Computed properties of La2Pt4InSn3 (P-4m2)

The starting structure is a calculated one from the Alexandria database (agm004516501).

Method
Structure relaxed by r2SCAN in the program VASP. Relaxed separately: PBEsol (VASP) and the machine-learned potential PET-MAD-S 1.6.

Computing times, on virtual CPUs of a shared Intel Xeon server
Method | k-points | One run
r2SCAN (VASP) | 7×7×3 | 4.3 min on 2 CPUs
PBEsol (VASP) | 7×7×3 | 4 min on 1 CPU
MS2 (VASP) | 7×7×3 | 2.9 min on 2 CPUs
TASK (VASP) | 7×7×3 | 19 min on 2 CPUs
PET-MAD-S 1.6 | n/a | under 1 s on 1 CPU
One run is the wall time to compute the 10-atom cell from scratch, at fixed geometry with those k-points, plus any analysis of its bands, orbitals and charges, which differs between methods.

A machine-learned potential finds that this structure, once disturbed, distorts and gains at least 16 meV per atom. Optical values are for the mean permittivity over polarisations, from direct transitions, broadened by 0.1 eV or more, and lack excitons, local fields and phonons. They have a k-mesh of their own (10×10×4), which can leave them a few per cent off. Free electrons have Gaussian fillings of 0.2 eV here, and an assumed damping of 0.1 eV. In tests on known metals, the reflectance of orange or red light was typically 5 points off, but up to 30 in coloured ones such as copper and gold. In tests on known crystals, the index and extinction at 193 nm were typically 0.1 off, and at times 0.6.

Properties
Formation energy (eV/atom): r2SCAN gives −0.979, PBEsol gives −0.884, PET-MAD-S 1.6 gives −0.968
Volume per atom (Å³): r2SCAN gives 22.76, PBEsol gives 22.23, PET-MAD-S 1.6 gives 22.69
Reflectance at 589 nm (%): r2SCAN gives 48.7, PBEsol gives 53.1
Refractive index at 589 nm: r2SCAN gives 2.62, PBEsol gives 2.48
Extinction coefficient at 193 nm: r2SCAN gives 1.93, PBEsol gives 1.95

It has no band gap in r2SCAN.

Stability
At 0 K, PET-MAD-S 1.6 finds it unstable, with imaginary vibration at the zone centre (down to 45i cm⁻¹).

Structure
data_La2Pt4InSn3
_symmetry_space_group_name_H-M 'P-4m2'
_symmetry_Int_Tables_number 115
_cell_length_a 4.601
_cell_length_b 4.601
_cell_length_c 10.754
_cell_angle_alpha 90
_cell_angle_beta 90
_cell_angle_gamma 90
loop_
_atom_site_label
_atom_site_fract_x
_atom_site_fract_y
_atom_site_fract_z
In1 0.5 0.5 0.5
Sn1 0 0 0.5
Sn2 0.5 0 0.1263
La1 0 0.5 0.2442
Pt1 0 0 0
Pt2 0.5 0.5 0
Pt3 0.5 0 0.3675